Relaxed structures: CoAu3Cu2Sn6

Films of CoAu3Cu2Sn6 with (100) faces were cut to different thicknesses. Each has the bulk's composition, and bare surfaces. Indices refer to the conventional cell of the ordered crystal (C2/m). The in-plane lattice was held at the bulk's, and all atoms relaxed.

CoAu3Cu2Sn6 (C2/m), relaxed in PBEsol:
{"group": "C2/m", "cell": {"a": 12.956, "b": 4.162, "c": 8.873, "beta": 91.25}, "sites": [["Au", "2a", 0, 0, 0], ["Au", "4i", 0.1785, 0, 0.8338], ["Co", "2d", 0, 0.5, 0.5], ["Cu", "4i", 0.17, 0.5, 0.3564], ["Sn", "4i", 0.0234, 0.5, 0.7833], ["Sn", "4i", 0.1223, 0, 0.5226], ["Sn", "4i", 0.1853, 0, 0.1575]]}

CoAu3Cu2Sn6 (C2/m), relaxed in r2SCAN+rVV10:
{"group": "C2/m", "cell": {"a": 12.98, "b": 4.163, "c": 8.877, "beta": 91.39}, "sites": [["Au", "2a", 0, 0, 0], ["Au", "4i", 0.1789, 0, 0.8338], ["Co", "2d", 0, 0.5, 0.5], ["Cu", "4i", 0.1696, 0.5, 0.3559], ["Sn", "4i", 0.0238, 0.5, 0.7834], ["Sn", "4i", 0.122, 0, 0.5224], ["Sn", "4i", 0.1851, 0, 0.1575]]}

The (100) surface of CoAu3Cu2Sn6 (C2/m), 6.5 Å film, relaxed in r2SCAN:
12
Lattice="4.1864 0 0 0 8.9165 0 0 0 17.7999" pbc="T T F"
Sn 2.093 1.391 6.396
Au 2.093 7.389 6.529
Cu 0 3.036 6.862
Sn 2.093 4.715 7.314
Sn 0 7.159 8.528
Au 2.093 0.142 8.9
Co 0 4.6 8.9
Sn 0 2.041 9.272
Sn 2.093 4.485 10.486
Cu 0 6.164 10.938
Au 2.093 1.811 11.271
Sn 2.093 7.809 11.404

The (100) surface of CoAu3Cu2Sn6 (C2/m), 6.5 Å film, relaxed in PBEsol:
12
Lattice="4.1624 0 0 0 8.8724 0 0 0 17.7999" pbc="T T F"
Sn 2.081 1.383 6.409
Au 2.081 7.365 6.551
Cu 0 3.016 6.881
Sn 2.081 4.687 7.315
Sn 0 7.12 8.505
Au 2.081 0.141 8.9
Co 0 4.577 8.9
Sn 0 2.034 9.295
Sn 2.081 4.468 10.485
Cu 0 6.138 10.918
Au 2.081 1.789 11.248
Sn 2.081 7.771 11.391

The (100) surface of CoAu3Cu2Sn6 (C2/m), 6.5 Å film, relaxed in r2SCAN+rVV10:
12
Lattice="4.1637 0 0 0 8.8758 0 0 0 17.7999" pbc="T T F"
Sn 2.082 1.376 6.397
Au 2.082 7.359 6.531
Cu 0 3.02 6.864
Sn 2.082 4.695 7.316
Sn 0 7.128 8.53
Au 2.082 0.141 8.9
Co 0 4.579 8.9
Sn 0 2.03 9.27
Sn 2.082 4.463 10.484
Cu 0 6.138 10.936
Au 2.082 1.799 11.268
Sn 2.082 7.781 11.403

The (100) surface of CoAu3Cu2Sn6 (C2/m), 13.0 Å film, relaxed in r2SCAN:
24
Lattice="4.1864 0 0 0 8.9165 0 0 0 24.2761" pbc="T T F"
Sn 2.093 1.353 6.261
Au 2.093 7.351 6.591
Cu 0 2.982 6.803
Sn 2.093 4.656 7.241
Sn 0 7.095 8.533
Au 2.093 0.207 8.834
Co 0 4.574 8.858
Sn 0 2.041 9.216
Sn 2.093 4.425 10.415
Cu 0 5.907 11.074
Sn 2.093 7.702 11.216
Au 2.093 1.675 11.274
Au 0 7.666 13.002
Sn 0 1.64 13.06
Cu 2.093 3.434 13.203
Sn 0 4.917 13.861
Sn 2.093 7.3 15.061
Au 0 0.218 15.443
Co 2.093 4.767 15.418
Sn 2.093 2.246 15.743
Sn 0 4.685 17.035
Cu 2.093 6.359 17.473
Au 0 1.99 17.685
Sn 0 7.989 18.015

The (100) surface of CoAu3Cu2Sn6 (C2/m), 13.0 Å film, relaxed in PBEsol:
24
Lattice="4.1624 0 0 0 8.8724 0 0 0 24.2761" pbc="T T F"
Sn 2.081 1.35 6.3
Au 2.081 7.329 6.64
Cu 0 2.974 6.839
Sn 2.081 4.638 7.276
Sn 0 7.065 8.564
Au 2.081 0.208 8.856
Co 0 4.554 8.89
Sn 0 2.034 9.247
Sn 2.081 4.397 10.452
Cu 0 5.874 11.099
Sn 2.081 7.657 11.223
Au 2.081 1.651 11.274
Au 0 7.644 13.002
Sn 0 1.639 13.053
Cu 2.081 3.421 13.177
Sn 0 4.898 13.824
Sn 2.081 7.261 15.029
Au 0 0.215 15.42
Co 2.081 4.741 15.386
Sn 2.081 2.23 15.713
Sn 0 4.657 17
Cu 2.081 6.322 17.437
Au 0 1.966 17.636
Sn 0 7.945 17.976

The (100) surface of CoAu3Cu2Sn6 (C2/m), 13.0 Å film, relaxed in r2SCAN+rVV10:
24
Lattice="4.1637 0 0 0 8.8758 0 0 0 24.2761" pbc="T T F"
Sn 2.082 1.335 6.281
Au 2.082 7.314 6.614
Cu 0 2.961 6.828
Sn 2.082 4.631 7.262
Sn 0 7.061 8.561
Au 2.082 0.197 8.847
Co 0 4.548 8.88
Sn 0 2.025 9.236
Sn 2.082 4.395 10.437
Cu 0 5.871 11.097
Sn 2.082 7.655 11.219
Au 2.082 1.65 11.276
Au 0 7.649 13.001
Sn 0 1.644 13.057
Cu 2.082 3.428 13.179
Sn 0 4.904 13.839
Sn 2.082 7.274 15.04
Au 0 0.226 15.429
Co 2.082 4.751 15.396
Sn 2.082 2.238 15.715
Sn 0 4.668 17.014
Cu 2.082 6.338 17.448
Au 0 1.985 17.662
Sn 0 7.964 17.995

The (100) surface of CoAu3Cu2Sn6 (C2/m), 19.4 Å film, relaxed in r2SCAN:
36
Lattice="4.1864 0 0 0 8.9165 0 0 0 30.7524" pbc="T T F"
Sn 2.093 1.386 6.239
Au 2.093 7.367 6.574
Cu 0 3.01 6.777
Sn 2.093 4.685 7.192
Sn 0 7.098 8.527
Au 2.093 0.203 8.798
Co 0 4.587 8.833
Sn 0 2.049 9.18
Sn 2.093 4.444 10.369
Cu 0 5.904 11.081
Au 2.093 1.685 11.217
Sn 2.093 7.714 11.211
Sn 0 1.64 12.98
Au 0 7.676 13.007
Cu 2.093 3.407 13.191
Sn 0 4.919 13.789
Sn 2.093 7.259 15.045
Au 0 0.283 15.376
Co 2.093 4.742 15.376
Sn 2.093 2.224 15.707
Sn 0 4.564 16.963
Cu 2.093 6.076 17.561
Au 0 1.807 17.745
Sn 0 7.843 17.772
Sn 2.093 1.769 19.542
Au 2.093 7.799 19.535
Cu 0 3.58 19.672
Sn 2.093 5.04 20.383
Sn 0 7.434 21.572
Co 0 4.896 21.92
Au 2.093 0.363 21.955
Sn 0 2.385 22.225
Sn 2.093 4.798 23.56
Cu 0 6.473 23.976
Au 2.093 2.117 24.178
Sn 2.093 8.097 24.514

The (100) surface of CoAu3Cu2Sn6 (C2/m), 19.4 Å film, relaxed in PBEsol:
36
Lattice="4.1624 0 0 0 8.8724 0 0 0 30.7524" pbc="T T F"
Sn 2.081 1.396 6.311
Au 2.081 7.355 6.651
Cu 0 3.014 6.843
Sn 2.081 4.678 7.263
Sn 0 7.076 8.585
Au 2.081 0.212 8.849
Co 0 4.574 8.895
Sn 0 2.049 9.239
Sn 2.081 4.419 10.443
Cu 0 5.88 11.126
Au 2.081 1.662 11.248
Sn 2.081 7.674 11.243
Sn 0 1.647 13.002
Au 0 7.655 13.033
Cu 2.081 3.411 13.184
Sn 0 4.908 13.79
Sn 2.081 7.224 15.056
Au 0 0.282 15.376
Co 2.081 4.718 15.376
Sn 2.081 2.212 15.697
Sn 0 4.529 16.962
Cu 2.081 6.025 17.569
Au 0 1.781 17.719
Sn 0 7.79 17.751
Sn 2.081 1.763 19.509
Au 2.081 7.774 19.504
Cu 0 3.556 19.626
Sn 2.081 5.018 20.31
Sn 0 7.388 21.514
Au 2.081 0.352 21.903
Co 0 4.863 21.857
Sn 0 2.36 22.168
Sn 2.081 4.759 23.489
Cu 0 6.422 23.91
Au 2.081 2.082 24.102
Sn 2.081 8.04 24.441

The (100) surface of CoAu3Cu2Sn6 (C2/m), 19.4 Å film, relaxed in r2SCAN+rVV10:
36
Lattice="4.1637 0 0 0 8.8758 0 0 0 30.7524" pbc="T T F"
Sn 2.082 1.361 6.277
Au 2.082 7.322 6.611
Cu 0 2.981 6.818
Sn 2.082 4.652 7.232
Sn 0 7.057 8.569
Au 2.082 0.186 8.829
Co 0 4.553 8.871
Sn 0 2.026 9.218
Sn 2.082 4.405 10.412
Cu 0 5.865 11.114
Au 2.082 1.652 11.239
Sn 2.082 7.662 11.232
Sn 0 1.638 12.995
Au 0 7.647 13.023
Cu 2.082 3.399 13.185
Sn 0 4.901 13.791
Sn 2.082 7.227 15.053
Au 0 0.282 15.376
Co 2.082 4.72 15.376
Sn 2.082 2.213 15.699
Sn 0 4.539 16.961
Cu 2.082 6.041 17.568
Au 0 1.793 17.73
Sn 0 7.802 17.757
Sn 2.082 1.778 19.52
Au 2.082 7.788 19.514
Cu 0 3.575 19.639
Sn 2.082 5.034 20.34
Sn 0 7.414 21.535
Au 2.082 0.378 21.923
Co 0 4.887 21.881
Sn 0 2.383 22.183
Sn 2.082 4.788 23.52
Cu 0 6.459 23.934
Au 2.082 2.118 24.141
Sn 2.082 8.079 24.475
